TaMo6Cr (Cmmm)

TaMo6Cr was modelled from VMo6Cr (Cmmm) by replacing V by Ta.

Method
r2SCAN: meta-GGA DFT (our DFT code), gave the structure
HSE06: hybrid DFT (our DFT code), relaxed for itself
PBEsol: plane-wave DFT (our DFT code), relaxed for itself

Computing times, on virtual CPUs of a shared AMD EPYC server
Method | k-points | One run
r2SCAN (our DFT code) | 7×7×8 | 70 s on 1 CPU
PBEsol (our DFT code) | 7×7×8 | 40 s on 1 CPU
r2SCAN (our DFT code, second run) | 7×7×8 | 43 s on 1 CPU
HSE06 (our DFT code) | 6×6×7 | 85 s on 4 CPUs
HISS (our DFT code) | 6×6×7 | 74 s on 4 CPUs
One run is the wall time to compute the 8-atom cell from scratch, at fixed geometry with those k-points, plus any analysis of its bands, orbitals and charges, which differs between methods.

The properties listed below are for a state with no moment on Cr. HSE06 tends to make a metal's bands too wide and its moments too large, so a GGA is often nearer to measurement. The density of states is a broadened average over interpolated bands, and can be 20% or more from the value at the Fermi level itself.

Structure
The crystal is orthorhombic (Cmmm). Its primitive cell in JSON:
{"lattice_angstrom": [[3.14, -4.4353, 0.0], [3.14, 4.4353, 0.0], [0.0, 0.0, 4.4317]], "species": ["Ta", "Cr", "Mo", "Mo", "Mo", "Mo", "Mo", "Mo"], "fractional": [[0.0, 0.0, 0.0], [0.5, 0.5, 0.0], [0.0, 0.5, 0.0], [0.5, 0.0, 0.0], [0.2568, 0.2568, 0.5], [0.7432, 0.7432, 0.5], [0.7494, 0.2506, 0.5], [0.2506, 0.7494, 0.5]]}

Properties
Property | Method and value
Formation energy (eV/atom) | r2SCAN gives 0.023, HSE06 gives 0.124, PBEsol gives −0.008
Volume per atom (Å³) | r2SCAN gives 15.43, HSE06 gives 15.22, PBEsol gives 15.13
Bulk modulus (GPa) | r2SCAN gives 260, HSE06 gives 273, PBEsol gives 268
Density of states at E_F (states/eV per atom) | r2SCAN gives 0.55, HSE06 gives 0.47, PBEsol gives 0.61
Shear modulus (GPa) | r2SCAN gives 116, HSE06 gives 123, PBEsol gives 120

It has no band gap in r2SCAN. It has none in HSE06 or HISS either. The machine-learned potential SevenNet-0 disagrees on the shear modulus, giving 36 GPa. VdW-DF2 in the program VASP disagrees on the volume per atom, giving 16.59 Å³.

Stability
At 0 K, PBEsol finds no imaginary vibration at the zone centre. In r2SCAN it is unstable against its elements.